Relaxed structures: V4W

In V4W, every W atom was replaced by Nb or Ta. Each began in the structure of V4W, and the atoms and the lattice relaxed within its symmetry.

V4W (R-3m), relaxed in vdW-DF-cx (SIESTA):
{"group": "R-3m", "cell": {"a": 4.262, "c": 13.072}, "sites": [["V", "6c", 0, 0, 0.1985], ["V", "6c", 0, 0, 0.4013], ["W", "3a", 0, 0, 0]]}

V4Ta (R-3m), relaxed in PBEsol (our DFT code):
{"group": "R-3m", "cell": {"a": 4.276, "c": 13.198}, "sites": [["Ta", "3a", 0, 0, 0], ["V", "6c", 0, 0, 0.2028], ["V", "6c", 0, 0, 0.4057]]}

V4Ta (R-3m), relaxed in r2SCAN+SOC (our DFT code):
{"group": "R-3m", "cell": {"a": 4.31, "c": 13.283}, "sites": [["Ta", "3a", 0, 0, 0], ["V", "6c", 0, 0, 0.2033], ["V", "6c", 0, 0, 0.4058]]}

V4Ta (R-3m), relaxed in vdW-DF-cx (SIESTA):
{"group": "R-3m", "cell": {"a": 4.302, "c": 13.24}, "sites": [["Ta", "3a", 0, 0, 0], ["V", "6c", 0, 0, 0.2025], ["V", "6c", 0, 0, 0.4052]]}
